Computed properties of Hf2TaNbC4 (P4/mmm)

The starting structure is that of TaC (Fm-3m), with 1/2 of the Ta replaced by Hf and 1/4 of the Ta replaced by Nb in one ordered arrangement.

Structure relaxed by PBE in the program GPAW. Relaxed separately: the machine-learned potential PET-MAD-S 1.6.

Computing times, on virtual CPUs of a shared server
Method | k-points | One run
PBE (GPAW) | 11×11×4 | 2.1 min on 2 CPUs
PET-MAD-S 1.6 | n/a | under 1 s on 1 CPU
One run is the wall time to compute the 8-atom cell from scratch, at fixed geometry with those k-points, plus any analysis of its bands, orbitals and charges, which differs between methods.

The density of states is a broadened average over interpolated bands, and can be 20% or more from the value at the Fermi level itself. The formation energy's elemental references include diamond-cubic C.

data_Hf2TaNbC4
_symmetry_space_group_name_H-M 'P4/mmm'
_symmetry_Int_Tables_number 123
_cell_length_a 3.228
_cell_length_b 3.228
_cell_length_c 9.108
_cell_angle_alpha 90
_cell_angle_beta 90
_cell_angle_gamma 90
loop_
_atom_site_label
_atom_site_fract_x
_atom_site_fract_y
_atom_site_fract_z
C1 0 0 0.5
C2 0.5 0.5 0.2529
C3 0 0 0
Nb1 0.5 0.5 0
Hf1 0 0 0.2482
Ta1 0.5 0.5 0.5

Formation energy (eV/atom): PBE gives −0.821, PET-MAD-S 1.6 gives −0.924
Volume per atom (Å³): PBE gives 11.86, PET-MAD-S 1.6 gives 11.74
Bulk modulus (GPa): PBE gives 277, PET-MAD-S 1.6 gives 244
Density of states at E_F (states/eV per atom): PBE gives 0.28
Shear modulus (GPa): PBE gives 207, PET-MAD-S 1.6 gives 167
Highest phonon at Γ (cm⁻¹): PBE gives 657, PET-MAD-S 1.6 gives 646

It has no band gap in PBE.

At 0 K, PBE finds no imaginary vibration at the zone centre.